Relaxed structures: GaAs

Shear strain was applied to GaAs between [110] and [001]. The strain is the decrease of the right angle between them, in hundredths of a radian. Only the atoms relaxed in the strained cells.

GaAs (F-43m), +4.5% shear strain between [110] and [001], relaxed in PBEsol (GPAW):
{"group": "Cm", "cell": {"a": 6.821, "b": 4.024, "c": 4.025, "beta": 123.54}, "sites": [["As", "2a", 0.2498, 0.5, 0.2543], ["Ga", "2a", 0.0002, 0, 0.9957]]}

GaAs (F-43m), +6.75% shear strain between [110] and [001], relaxed in PBEsol (GPAW):
{"group": "Cm", "cell": {"a": 6.748, "b": 4.024, "c": 4.026, "beta": 122.67}, "sites": [["As", "2a", 0.2495, 0.5, 0.2564], ["Ga", "2a", 0.0005, 0, 0.9936]]}
